Relaxed structures: Ga5Al3As8

The Al and Ga atoms of Ga5Al3As8 were arranged in different patterns on the sites that they share. All patterns used one cell of 16 atoms with 8 of these sites, and the atoms and the lattice relaxed.

Ga5Al3As8 (R3m), R3m order with 38% unlike pairs, relaxed in PBEsol (VASP):
{"group": "R3m", "cell": {"a": 4.01, "c": 78.513}, "sites": [["Al", "3a", 0, 0, 0], ["Al", "3a", 0, 0, 0.5001], ["Al", "3a", 0, 0, 0.7501], ["As", "3a", 0, 0, 0.0937], ["As", "3a", 0, 0, 0.2188], ["As", "3a", 0, 0, 0.3437], ["As", "3a", 0, 0, 0.4688], ["As", "3a", 0, 0, 0.5937], ["As", "3a", 0, 0, 0.7187], ["As", "3a", 0, 0, 0.8438], ["As", "3a", 0, 0, 0.9687], ["Ga", "3a", 0, 0, 0.125], ["Ga", "3a", 0, 0, 0.25], ["Ga", "3a", 0, 0, 0.3749], ["Ga", "3a", 0, 0, 0.6249], ["Ga", "3a", 0, 0, 0.8751]]}

Ga5Al3As8 (R3m), R3m order with 38% unlike pairs, relaxed in r2SCAN (VASP):
{"group": "R3m", "cell": {"a": 4.011, "c": 78.551}, "sites": [["Al", "3a", 0, 0, 0.2499], ["Al", "3a", 0, 0, 0.4999], ["Al", "3a", 0, 0, 0.9999], ["As", "3a", 0, 0, 0.0312], ["As", "3a", 0, 0, 0.1563], ["As", "3a", 0, 0, 0.2812], ["As", "3a", 0, 0, 0.4063], ["As", "3a", 0, 0, 0.5312], ["As", "3a", 0, 0, 0.6564], ["As", "3a", 0, 0, 0.7812], ["As", "3a", 0, 0, 0.9063], ["Ga", "3a", 0, 0, 0.125], ["Ga", "3a", 0, 0, 0.3751], ["Ga", "3a", 0, 0, 0.6251], ["Ga", "3a", 0, 0, 0.75], ["Ga", "3a", 0, 0, 0.8751]]}

Ga5Al3As8 (R3m), R3m order with 25% unlike pairs, relaxed in HSE06 (VASP):
{"group": "R3m", "cell": {"a": 4.014, "c": 78.602}, "sites": [["Al", "3a", 0, 0, 0], ["Al", "3a", 0, 0, 0.5001], ["Al", "3a", 0, 0, 0.625], ["As", "3a", 0, 0, 0.0937], ["As", "3a", 0, 0, 0.2187], ["As", "3a", 0, 0, 0.3437], ["As", "3a", 0, 0, 0.4688], ["As", "3a", 0, 0, 0.5938], ["As", "3a", 0, 0, 0.7187], ["As", "3a", 0, 0, 0.8437], ["As", "3a", 0, 0, 0.9687], ["Ga", "3a", 0, 0, 0.125], ["Ga", "3a", 0, 0, 0.25], ["Ga", "3a", 0, 0, 0.375], ["Ga", "3a", 0, 0, 0.75], ["Ga", "3a", 0, 0, 0.875]]}

Ga5Al3As8 (R3m), R3m order with 25% unlike pairs, relaxed in PBEsol (VASP):
{"group": "R3m", "cell": {"a": 4.01, "c": 78.512}, "sites": [["Al", "3a", 0, 0, 0.375], ["Al", "3a", 0, 0, 0.5], ["Al", "3a", 0, 0, 0.9999], ["As", "3a", 0, 0, 0.0312], ["As", "3a", 0, 0, 0.1563], ["As", "3a", 0, 0, 0.2812], ["As", "3a", 0, 0, 0.4063], ["As", "3a", 0, 0, 0.5313], ["As", "3a", 0, 0, 0.6562], ["As", "3a", 0, 0, 0.7813], ["As", "3a", 0, 0, 0.9063], ["Ga", "3a", 0, 0, 0.125], ["Ga", "3a", 0, 0, 0.25], ["Ga", "3a", 0, 0, 0.6249], ["Ga", "3a", 0, 0, 0.7501], ["Ga", "3a", 0, 0, 0.8751]]}

Ga5Al3As8 (R3m), R3m order with 25% unlike pairs, relaxed in r2SCAN (VASP):
{"group": "R3m", "cell": {"a": 4.011, "c": 78.543}, "sites": [["Al", "3a", 0, 0, 0.0001], ["Al", "3a", 0, 0, 0.5001], ["Al", "3a", 0, 0, 0.625], ["As", "3a", 0, 0, 0.0937], ["As", "3a", 0, 0, 0.2187], ["As", "3a", 0, 0, 0.3437], ["As", "3a", 0, 0, 0.4688], ["As", "3a", 0, 0, 0.5938], ["As", "3a", 0, 0, 0.7188], ["As", "3a", 0, 0, 0.8437], ["As", "3a", 0, 0, 0.9688], ["Ga", "3a", 0, 0, 0.1249], ["Ga", "3a", 0, 0, 0.25], ["Ga", "3a", 0, 0, 0.375], ["Ga", "3a", 0, 0, 0.75], ["Ga", "3a", 0, 0, 0.875]]}

Ga5Al3As8 (R3m), R3m order with 12% unlike pairs, relaxed in HSE06 (VASP):
{"group": "R3m", "cell": {"a": 4.014, "c": 78.599}, "sites": [["Al", "3a", 0, 0, 0.25], ["Al", "3a", 0, 0, 0.625], ["Al", "3a", 0, 0, 0], ["As", "3a", 0, 0, 0.0312], ["As", "3a", 0, 0, 0.1563], ["As", "3a", 0, 0, 0.2813], ["As", "3a", 0, 0, 0.4063], ["As", "3a", 0, 0, 0.5313], ["As", "3a", 0, 0, 0.6563], ["As", "3a", 0, 0, 0.7813], ["As", "3a", 0, 0, 0.9063], ["Ga", "3a", 0, 0, 0.125], ["Ga", "3a", 0, 0, 0.375], ["Ga", "3a", 0, 0, 0.5], ["Ga", "3a", 0, 0, 0.75], ["Ga", "3a", 0, 0, 0.875]]}

Ga5Al3As8 (R3m), R3m order with 12% unlike pairs, relaxed in PBEsol (VASP):
{"group": "R3m", "cell": {"a": 4.01, "c": 78.513}, "sites": [["Al", "3a", 0, 0, 0.0001], ["Al", "3a", 0, 0, 0.2498], ["Al", "3a", 0, 0, 0.625], ["As", "3a", 0, 0, 0.0314], ["As", "3a", 0, 0, 0.1562], ["As", "3a", 0, 0, 0.2812], ["As", "3a", 0, 0, 0.4064], ["As", "3a", 0, 0, 0.5311], ["As", "3a", 0, 0, 0.6563], ["As", "3a", 0, 0, 0.7813], ["As", "3a", 0, 0, 0.9061], ["Ga", "3a", 0, 0, 0.125], ["Ga", "3a", 0, 0, 0.3752], ["Ga", "3a", 0, 0, 0.4999], ["Ga", "3a", 0, 0, 0.7501], ["Ga", "3a", 0, 0, 0.8748]]}

Ga5Al3As8 (R3m), R3m order with 12% unlike pairs, relaxed in r2SCAN (VASP):
{"group": "R3m", "cell": {"a": 4.011, "c": 78.55}, "sites": [["Al", "3a", 0, 0, 0], ["Al", "3a", 0, 0, 0.2499], ["Al", "3a", 0, 0, 0.625], ["As", "3a", 0, 0, 0.0313], ["As", "3a", 0, 0, 0.1562], ["As", "3a", 0, 0, 0.2812], ["As", "3a", 0, 0, 0.4063], ["As", "3a", 0, 0, 0.5312], ["As", "3a", 0, 0, 0.6563], ["As", "3a", 0, 0, 0.7813], ["As", "3a", 0, 0, 0.9062], ["Ga", "3a", 0, 0, 0.125], ["Ga", "3a", 0, 0, 0.3751], ["Ga", "3a", 0, 0, 0.5], ["Ga", "3a", 0, 0, 0.75], ["Ga", "3a", 0, 0, 0.8749]]}
